CuNi2O3 (Cmcm)

This crystal was derived from CuNi2O3 (Cmmm; itself made from MnFe2O3 by substitution) by rearranging the Ni and Cu atoms into a pattern of space group Cmcm.

PBE: plane-wave DFT (VASP), gave the structure
MACE-MPA-0: machine-learned potential, relaxed for itself

Computing times, on virtual CPUs of a shared server
Method | k-points | One run
PBE (VASP) | 7×7×7 | 4.4 min on 6 CPUs
MACE-MPA-0 | n/a | under 1 s on 1 CPU
One run is the wall time to compute the 12-atom cell from scratch, at fixed geometry with those k-points, plus any analysis of its bands, orbitals and charges, which differs between methods.

A machine-learned potential finds that this structure, once disturbed, distorts and gains at least 8 meV per atom. The density of states is a broadened average over interpolated bands, and can be 20% or more from the value at the Fermi level itself. PBE often misses the gap of magnetic compounds like this one. The spins were started parallel, and another order may lie lower.

Orthorhombic, Cmcm (No. 63), with a = 4.131 Å, b = 13.501 Å, c = 4.104 Å
O 4c (0, 0.7351, 1/4), 4c (0, 0.0963, 1/4), 4c (0, 0.4219, 1/4)
Ni 4c (0, 0.2484, 1/4), 4c (0, 0.5833, 1/4)
Cu 4c (0, 0.0836, 3/4)

At 0 K, MACE-MPA-0 finds no imaginary vibration in a supercell of 24 atoms.

Property | PBE | MACE-MPA-0
Formation energy (eV/atom) | −0.526 | n/a
Spin moment per atom (μB) | 0.59 | n/a
Volume per atom (Å³) | 9.54 | 9.52
Bulk modulus (GPa) | n/a | 197
Density of states within 0.4 eV of E_F (states/eV per atom) | 0.56 | n/a

It has no band gap in PBE, and the states at the Fermi level are mainly Ni d, O p and Cu d. In GPAW, PBE gives a formation energy of −0.474 eV/atom. Local-orbital PBEsol in the program CP2K has no result, as it failed a test of convergence.